Tetragonal LaYFe2O6 from first principles

This crystal was derived from LaAlO3 (Pm-3m) by replacing 50% of the La by Y in an ordered pattern, then replacing Al by Fe.

How was it computed?
The DFT code relaxed the cell in PBE, with the DFT code's soft PAW datasets, plane waves to 420 eV, Gaussian smearing of 0.1 eV. A copy was also relaxed with the machine-learned potential SevenNet-0.

Computing times, on virtual CPUs of a shared Intel Xeon (Granite Rapids) server
Method | k-points | One run
PBE | 6×6×8 | 1.8 min on 1 CPU
r2SCAN+rVV10 | 6×6×8 | 4.3 min on 1 CPU
HSE06 | 3×3×5 | 3.2 min on 2 CPUs
SevenNet-0 | n/a | under 1 s on 1 CPU
One run is the wall time to compute the 10-atom cell from scratch, at fixed geometry with those k-points, plus any analysis of its bands, orbitals and charges, which differs between methods.

A machine-learned potential finds that this structure, once disturbed, distorts and gains at least 176 meV per atom. The density of states is a broadened average over interpolated bands, and can be 20% or more from the value at the Fermi level itself. PBE often misses the gap of magnetic compounds like this one. Bulk LaYFe2O6 was computed with parallel spins. At its relaxed geometry under PBE, the lower of two antiparallel starts ends about 100 meV per magnetic atom higher, and no other order was tried.

Where are the atoms?
The crystal is tetragonal (P4/mmm). Its primitive cell in JSON:
{"lattice_angstrom": [[3.8235, 0.0, 3.8235], [3.8235, 0.0, -3.8235], [0.0, 3.81, 0.0]], "species": ["O", "O", "O", "O", "O", "O", "Fe", "Fe", "Y", "La"], "fractional": [[0.2439, 0.2561, 0.0], [0.7561, 0.7439, 0.0], [0.7561, 0.2561, 0.0], [0.2439, 0.7439, 0.0], [0.0, 0.0, 0.5], [0.5, 0.5, 0.5], [0.0, 0.0, 0.0], [0.5, 0.5, 0.0], [0.0, 0.5, 0.5], [0.5, 0.0, 0.5]]}

What is known of its stability?
At 0 K, SevenNet-0 finds it unstable, with imaginary vibration at the zone centre (down to 271i cm⁻¹).

What does the calculation predict?
Formation energy (eV/atom): PBE gives −2.262
Spin moment per atom (μB): PBE gives 0.57
Volume per atom (Å³): PBE gives 11.14, SevenNet-0 gives 12.07
Density of states at E_F (states/eV per atom): PBE gives 0.50

It has no band gap in PBE, and the states at the Fermi level are mainly Fe d. The hybrid HSE06 in a DFT program disagrees on the spin moment per atom, giving 1.00 μB. r2SCAN+rVV10 in a DFT program disagrees on the spin moment per atom, giving 0.76 μB.